Relaxed structures: Cu2SiS3

In Cu2SiS3, one Si atom in 6 was replaced by B, Sn or Bi. All runs used one cell of 36 atoms, in which the atoms and the lattice relaxed.

B substituting for Si in Cu2SiS3 (Cc), 1 in 6, relaxed in r2SCAN:
36
Lattice="-1.1683 -5.5154 -5.9087 -1.1734 5.525 -5.9166 8.2352 0.0004 -5.9016" pbc="T T T"
Cu 4.974 -0.966 -14.729
S 3.901 0.943 -14.093
Cu 7.025 -4.469 -11.789
Cu 4.06 -2.77 -11.845
Cu 4.001 0.971 -11.808
Cu 7.065 2.687 -11.79
Si 0.891 -0.924 -11.684
S 6.202 -2.47 -11.168
S 2.918 -0.923 -11.138
S 2.954 2.884 -11.138
S 6.051 4.614 -11.113
S 6.162 0.72 -11.026
S -0.203 0.843 -10.928
Cu 6.136 -2.722 -8.943
Cu 2.953 -0.964 -8.869
Cu 2.971 2.798 -8.882
Cu -0.197 -2.666 -8.824
Si 6.207 0.899 -8.822
Si 3.055 -4.576 -8.743
Si -0.111 0.887 -8.68
S -1.142 2.643 -8.15
S 5.139 2.609 -8.201
S 1.983 -2.875 -8.137
S 1.927 0.927 -8.148
S 5.11 -0.858 -8.022
S 1.95 4.681 -8.019
S -1.17 -0.84 -7.849
Cu 1.917 -2.74 -5.875
Cu 1.905 0.909 -5.877
B -1.075 -0.92 -5.774
Si 5.205 -0.926 -5.79
S 0.746 -0.917 -5.259
S 1.003 2.878 -5.179
S 4.11 0.863 -5.07
Cu 0.957 -0.971 -3.019
S -0.032 0.92 -2.252

B substituting for Si in Cu2SiS3 (Cc), 1 in 6, relaxed in PBEsol:
36
Lattice="-1.1419 -5.4629 -5.8671 -1.1451 5.4722 -5.8751 8.1978 0.0019 -5.8908" pbc="T T T"
Cu 4.984 -0.949 -14.654
S 3.946 0.943 -14.012
Cu 4.066 -2.771 -11.776
Cu 4.009 0.952 -11.755
Cu 7.02 -4.439 -11.737
Cu 7.057 2.653 -11.738
Si 0.92 -0.92 -11.612
S 6.193 -2.461 -11.114
S 2.961 -0.925 -11.075
S 2.96 2.825 -11.068
S 6.071 4.564 -11.051
S 6.151 0.715 -11.001
S -0.183 0.85 -10.869
Cu 6.122 -2.68 -8.901
Cu -0.165 -2.628 -8.764
Cu 2.96 -0.946 -8.829
Si 6.194 0.895 -8.789
Cu 2.981 2.79 -8.832
Si 3.059 -4.523 -8.697
Si -0.083 0.887 -8.62
S 5.123 2.609 -8.155
S 1.985 -2.817 -8.077
S 1.965 0.927 -8.097
S -1.115 2.65 -8.087
S 5.089 -0.863 -8.002
S 1.948 4.625 -7.991
S -1.152 -0.846 -7.789
Cu 1.923 -2.731 -5.833
B -1.056 -0.911 -5.75
Si 5.187 -0.925 -5.768
Cu 1.921 0.895 -5.847
S 0.764 -0.913 -5.23
S 4.085 0.871 -5.068
S 1.003 2.823 -5.137
Cu 0.968 -0.949 -3.006
S -0.002 0.919 -2.228

Sn substituting for Si in Cu2SiS3 (Cc), 1 in 6, relaxed in PBEsol:
36
Lattice="-1.14 -5.5299 -5.9888 -1.1438 5.5248 -5.9834 8.3419 -0.0057 -6.0359" pbc="T T T"
Cu 5.01 -0.946 -15.058
S 4.015 0.906 -14.231
Cu 4.01 -2.84 -11.973
Cu 3.981 0.945 -11.971
Si 0.988 -0.949 -11.869
S 3.006 -0.95 -11.252
S 6.172 4.572 -11.321
S 6.106 -2.877 -11.178
S -0.117 0.866 -11.19
S 3.081 2.869 -11.246
S 6.076 1.018 -11.062
Cu -0.079 -2.75 -9.074
Cu 3.03 -0.949 -8.984
Cu 3.058 2.83 -8.99
Si 3.138 -4.596 -8.868
Cu 6.18 -2.723 -8.949
Si -0.034 0.955 -8.941
Si 6.263 0.993 -8.856
S -1.134 -0.863 -8.38
S 2.054 -2.87 -8.3
S 1.991 0.944 -8.311
S -1.114 2.655 -8.268
S 5.199 2.707 -8.228
S 5.173 -0.837 -8.145
S 2.03 4.673 -8.12
Cu 2.115 -2.849 -6.054
Cu -1.134 -4.611 -6.016
Cu 2.073 0.965 -6.042
Cu -1.106 2.723 -6.01
Sn -1.023 -0.961 -5.863
Si 5.285 -0.944 -5.898
S 1.055 2.843 -5.335
S 1.26 -0.951 -5.211
S 4.187 0.833 -5.129
Cu 1.036 -0.959 -2.972
S -0.021 0.943 -2.295

Bi substituting for Si in Cu2SiS3 (Cc), 1 in 6, relaxed in r2SCAN:
36
Lattice="-1.0777 -5.5881 -6.1345 -1.1014 5.5517 -6.0958 8.4404 -0.0382 -6.2565" pbc="T T T"
Cu 5.195 -1 -15.461
S 4.173 0.822 -14.522
Bi 7.204 -0.94 -12.44
Cu 4.198 -2.896 -12.175
Si 1.119 -0.983 -12.202
Cu 4.096 0.957 -12.22
S 6.269 4.574 -11.621
S 3.121 -0.98 -11.532
S 0.066 0.878 -11.542
S 3.168 2.91 -11.517
S 6.275 -3.03 -11.329
S 6.147 1.146 -11.134
Cu 0.109 -2.958 -9.421
Si 0.067 0.867 -9.279
Cu 3.145 -0.977 -9.241
Cu 3.203 2.809 -9.224
Si 3.274 -4.694 -9.106
Cu 6.342 -2.803 -9.1
S -0.936 -0.965 -8.968
Si 6.362 1.031 -9.018
S 2.214 -2.951 -8.561
S 2.074 0.912 -8.562
S -0.977 2.557 -8.444
S 5.292 -0.84 -8.314
S 5.328 2.737 -8.308
S 2.124 4.686 -8.315
Cu 2.157 -2.775 -6.288
Cu 2.076 0.86 -6.255
Cu -1.064 -4.637 -6.137
Si 5.348 -0.953 -6.064
Cu -1.057 2.766 -6.144
S 1.162 2.833 -5.572
S 1.171 -0.986 -5.34
S 4.242 0.791 -5.23
Cu 1.006 -1.003 -3.082
S -0.007 0.937 -2.289

Bi substituting for Si in Cu2SiS3 (Cc), 1 in 6, relaxed in PBEsol:
36
Lattice="-1.0587 -5.5398 -6.0869 -1.08 5.4958 -6.0417 8.3953 -0.04 -6.2243" pbc="T T T"
Cu 5.183 -0.997 -15.349
S 4.201 0.813 -14.413
Bi 7.184 -0.931 -12.365
Cu 4.19 -2.883 -12.095
Si 1.132 -0.991 -12.098
Cu 4.091 0.931 -12.144
S 0.07 0.874 -11.455
S 6.273 4.525 -11.534
S 3.146 -0.984 -11.438
S 3.161 2.849 -11.415
S 6.251 -3.021 -11.256
S 6.115 1.155 -11.088
Cu 0.131 -2.931 -9.339
Cu 3.145 -0.961 -9.177
Si 0.082 0.866 -9.194
Cu 3.197 2.793 -9.148
Si 3.267 -4.648 -9.046
Cu 6.312 -2.765 -9.044
Si 6.339 1.018 -8.966
S -0.929 -0.978 -8.901
S 2.207 -2.897 -8.486
S 2.099 0.907 -8.481
S -0.967 2.56 -8.354
S 5.265 -0.859 -8.289
S 5.297 2.727 -8.252
S 2.113 4.621 -8.262
Cu 2.157 -2.774 -6.236
Cu 2.095 0.84 -6.205
Cu -1.044 -4.603 -6.096
Cu -1.038 2.726 -6.082
Si 5.322 -0.954 -6.036
S 1.152 2.767 -5.512
S 1.196 -0.989 -5.293
S 4.21 0.796 -5.221
Cu 1.019 -0.99 -3.056
S 0.024 0.925 -2.271
